Trigonal MgAl2GeO6 from first principles

MgAl2GeO6 was modelled from MgGa2SnO6 (P-3m1; itself made from InGaO3 by substitution) by replacing Ga by Al, then replacing Sn by Ge.

How was it computed?
The geometry is from r2SCAN+D3(BJ) (VASP, 520 eV cutoff) under symmetry constraints. Single-point runs followed with the hybrid HSE06+D3(BJ) (VASP). Values from rev-vdW-DF2 (VASP) follow a separate relaxation.

Computing times, on virtual CPUs of a shared AMD EPYC server
Method | k-points | One run
r2SCAN+D3(BJ) (VASP) | 10×10×2 | 3.3 min on 1 CPU
rev-vdW-DF2 (VASP) | 10×10×2 | 2.7 min on 1 CPU
B3PW91 (VASP) | 6×6×1 | 3.8 min on 4 CPUs
HSE06+D3(BJ) (VASP) | 6×6×1 | 5.2 min on 4 CPUs
RPA@r2SCAN (VASP) | n/a | 69 min on 16 CPUs
One run is the wall time to compute the 10-atom cell from scratch, at fixed geometry with those k-points, plus any analysis of its bands, orbitals and charges, which differs between methods. The RPA's time for a cell covers about twenty starts of its program, on the primitive cell and several k-meshes, which count as one run.

Optical values are for the mean permittivity over polarisations, from direct transitions, broadened by 0.1 eV or more, and lack excitons, local fields and phonons. They have a k-mesh of their own (16×16×4), which can leave them a few per cent off. For HSE06+D3(BJ) they come from the transitions of r2SCAN+D3(BJ), all moved by the difference between the direct gaps, which can jump by a few tenths of an eV where that gap changes its k-point or its bands. The onset of absorption is not the band gap. In tests on known crystals, it was typically 23% too low in PBEsol and 8% too low in r2SCAN, but 9% too high with the hybrid HSE06. In tests on transparent crystals, the index at 589 nm was typically 11% too high in PBEsol and 6% too high in r2SCAN, and 3 or 4% off with the hybrid HSE06.

Where are the atoms?
The crystal is trigonal (P-3m1). Its primitive cell in POSCAR format:
MgAl2GeO6
1.0
2.9547 0 0
-1.4774 2.5589 0
0 0 13.7043
O Mg Al Ge
6 1 2 1
Direct
0.3333 0.6667 0.4327
0.6667 0.3333 0.918
0.6667 0.3333 0.5673
0.3333 0.6667 0.082
0 0 0.2482
0 0 0.7518
0 0 0
0.6667 0.3333 0.7948
0.3333 0.6667 0.2052
0 0 0.5

Mg has 6 O at 2.04 Å; Al has 4 O at 1.69 to 1.80 Å; Ge has 6 O at 1.94 Å.

What does the calculation predict?
Property | r2SCAN+D3(BJ) | HSE06+D3(BJ) | rev-vdW-DF2
Band gap (eV) | 0.43 | 1.58 | 0.00
Formation energy (eV/atom) | −2.729 | n/a | −2.634
Volume per atom (Å³) | 10.36 | n/a | 10.67
Onset of strong absorption (10 per μm), in eV | 5.23 | 6.31 | n/a
Reflectance at 589 nm (%) | 8.4 | 7.1 | 9.2
Refractive index at 589 nm | 1.81 | 1.72 | 1.87

In r2SCAN+D3(BJ) the valence edge is mainly O p; the conduction edge is mainly Ge s, O p and O s.

What is known of its stability?
The RPA's numerical error is about 5 meV per atom in a crystal with a clear gap and 15 in one without, or at times three times that, so it doesn't resolve smaller differences. In RPA@r2SCAN (VASP), at the r2SCAN+D3(BJ) geometry, this crystal's formation energy from the elements is −2.716 eV/atom.